Relaxed structures: FeCo5

Films of FeCo5 with (010) faces were cut to different thicknesses. Each has the bulk's composition, and bare surfaces. The in-plane lattice was held at the bulk's, and all atoms relaxed.

The (010) surface of FeCo5 (Cmmm), 5.3 Å film, spin-polarized, relaxed in r2SCAN:
6
Lattice="3.5146 0 0 0 3.5095 0 0 0 16.5782" pbc="T T F"
Co 0 0 6.524
Co 1.757 1.755 6.523
Co 1.757 0 8.289
Fe 0 1.755 8.289
Co 0 0 10.055
Co 1.757 1.755 10.055

The (010) surface of FeCo5 (Cmmm), 5.3 Å film, spin-polarized, relaxed in PBEsol:
6
Lattice="3.4708 0 0 0 3.4696 0 0 0 16.5782" pbc="T T F"
Co 0 0 6.573
Co 1.735 1.735 6.573
Co 1.735 0 8.289
Fe 0 1.735 8.289
Co 0 0 10.005
Co 1.735 1.735 10.005

The (010) surface of FeCo5 (Cmmm), 10.5 Å film, spin-polarized, relaxed in r2SCAN:
12
Lattice="3.5146 0 0 0 3.5095 0 0 0 21.8402" pbc="T T F"
Co 0 0 6.481
Co 1.757 1.755 6.482
Co 1.757 0 8.232
Fe 0 1.755 8.253
Co 0 0 10.079
Co 1.757 1.755 10.064
Co 1.757 0 11.776
Co 0 1.755 11.761
Fe 0 0 13.587
Co 1.757 1.755 13.609
Co 1.757 0 15.358
Co 0 1.755 15.359

The (010) surface of FeCo5 (Cmmm), 10.5 Å film, spin-polarized, relaxed in PBEsol:
12
Lattice="3.4708 0 0 0 3.4696 0 0 0 21.8402" pbc="T T F"
Co 0 0 6.585
Co 1.735 1.735 6.586
Co 1.735 0 8.29
Fe 0 1.735 8.29
Co 0 0 10.07
Co 1.735 1.735 10.064
Co 1.735 0 11.776
Co 0 1.735 11.77
Fe 0 0 13.55
Co 1.735 1.735 13.551
Co 1.735 0 15.254
Co 0 1.735 15.255

The (010) surface of FeCo5 (Cmmm), 15.8 Å film, spin-polarized, relaxed in r2SCAN:
18
Lattice="3.5146 0 0 0 3.5095 0 0 0 27.1022" pbc="T T F"
Co 0 0 6.454
Co 1.757 1.755 6.46
Co 1.757 0 8.204
Fe 0 1.755 8.225
Co 0 0 10.047
Co 1.757 1.755 10.035
Co 1.757 0 11.747
Co 0 1.755 11.734
Fe 0 0 13.551
Co 1.757 1.755 13.551
Co 1.757 0 15.355
Co 0 1.755 15.368
Co 0 0 17.055
Co 1.757 1.755 17.068
Co 1.757 0 18.899
Fe 0 1.755 18.877
Co 0 0 20.648
Co 1.757 1.755 20.642

The (010) surface of FeCo5 (Cmmm), 15.8 Å film, spin-polarized, relaxed in PBEsol:
18
Lattice="3.4708 0 0 0 3.4696 0 0 0 27.1022" pbc="T T F"
Co 0 0 6.593
Co 1.735 1.735 6.594
Co 1.735 0 8.294
Fe 0 1.735 8.293
Co 0 0 10.077
Co 1.735 1.735 10.07
Co 1.735 0 11.776
Co 0 1.735 11.771
Fe 0 0 13.551
Co 1.735 1.735 13.551
Co 1.735 0 15.326
Co 0 1.735 15.332
Co 0 0 17.025
Co 1.735 1.735 17.032
Co 1.735 0 18.808
Fe 0 1.735 18.809
Co 0 0 20.509
Co 1.735 1.735 20.508

The (010) surface of FeCo5 (Cmmm), 21.0 Å film, spin-polarized, relaxed in r2SCAN:
24
Lattice="3.5146 0 0 0 3.5095 0 0 0 32.3641" pbc="T T F"
Co 0 0 6.397
Co 1.757 1.755 6.401
Co 1.757 0 8.15
Fe 0 1.755 8.171
Co 0 0 9.998
Co 1.757 1.755 9.985
Co 1.757 0 11.7
Co 0 1.755 11.685
Fe 0 0 13.509
Co 1.757 1.755 13.51
Co 1.757 0 15.319
Co 0 1.755 15.333
Co 0 0 17.031
Co 1.757 1.755 17.045
Co 1.757 0 18.854
Fe 0 1.755 18.856
Co 0 0 20.679
Co 1.757 1.755 20.665
Co 1.757 0 22.379
Co 0 1.755 22.366
Fe 0 0 24.193
Co 1.757 1.755 24.215
Co 1.757 0 25.963
Co 0 1.755 25.967

The (010) surface of FeCo5 (Cmmm), 21.0 Å film, spin-polarized, relaxed in PBEsol:
24
Lattice="3.4708 0 0 0 3.4696 0 0 0 32.3641" pbc="T T F"
Co 0 0 6.578
Co 1.735 1.735 6.578
Co 1.735 0 8.282
Fe 0 1.735 8.282
Co 0 0 10.07
Co 1.735 1.735 10.062
Co 1.735 0 11.77
Co 0 1.735 11.765
Fe 0 0 13.548
Co 1.735 1.735 13.548
Co 1.735 0 15.33
Co 0 1.735 15.339
Co 0 0 17.025
Co 1.735 1.735 17.034
Co 1.735 0 18.816
Fe 0 1.735 18.816
Co 0 0 20.6
Co 1.735 1.735 20.594
Co 1.735 0 22.302
Co 0 1.735 22.294
Fe 0 0 24.082
Co 1.735 1.735 24.082
Co 1.735 0 25.786
Co 0 1.735 25.787
